Crystal record: ScInO3 (P-3m1)

ScInO3 was modelled from La2O3 (P-3m1) by replacing La by Gd, then making a 4 + 4 superlattice of Gd and Sc (0001) planes, then replacing Gd by In.

PBE: plane-wave DFT, gave the structure
B3LYP: hybrid DFT, at the PBE geometry
MACE-MPA-0: machine-learned potential, relaxed for itself

Computing times, on virtual CPUs of a shared Intel Xeon (Granite Rapids) server
Method | k-points | One run
PBE | 7×7×1 | 40 s on 1 CPU
r2SCAN | 7×7×1 | 36 s on 1 CPU
B3LYP | 4×4×1 | 2.4 min on 1 CPU
MACE-MPA-0 | n/a | under 1 s on 1 CPU
One run is the wall time to compute the 20-atom cell from scratch, at fixed geometry with those k-points, plus any analysis of its bands, orbitals and charges, which differs between methods.

A machine-learned potential finds that this structure, once disturbed, distorts and gains at least 69 meV per atom.

The crystal is trigonal (P-3m1). Its primitive cell in POSCAR format:
ScInO3
1.0
3.3969 0 0
-1.6984 2.9418 0
0 0 24.3019
O Sc In
12 4 4
Direct
0.3333 0.6667 0.1006
0.3333 0.6667 0.3407
0.3333 0.6667 0.573
0.3333 0.6667 0.8316
0.6667 0.3333 0.177
0.6667 0.3333 0.4093
0.6667 0.3333 0.6494
0.6667 0.3333 0.9184
0 0 0.0099
0 0 0.2592
0 0 0.4908
0 0 0.7401
0.3333 0.6667 0.2012
0.3333 0.6667 0.433
0.6667 0.3333 0.317
0.6667 0.3333 0.5488
0.3333 0.6667 0.6792
0.3333 0.6667 0.9487
0.6667 0.3333 0.0708
0.6667 0.3333 0.8013

Method | Band gap (eV) | Formation energy (eV/atom) | Volume per atom (Å³) | Bulk modulus (GPa)
PBE | 0.79 | −2.394 | 12.14 | n/a
B3LYP | 2.19 | n/a | n/a | n/a
MACE-MPA-0 | n/a | −2.564 | 12.13 | 126

In PBE the gap is nearly direct in this ordered cell; the valence edge is mainly O p; the conduction edge is mainly O p and In s.

At 0 K, MACE-MPA-0 finds it unstable, with imaginary vibration in a supercell of 80 atoms (down to 75i cm⁻¹).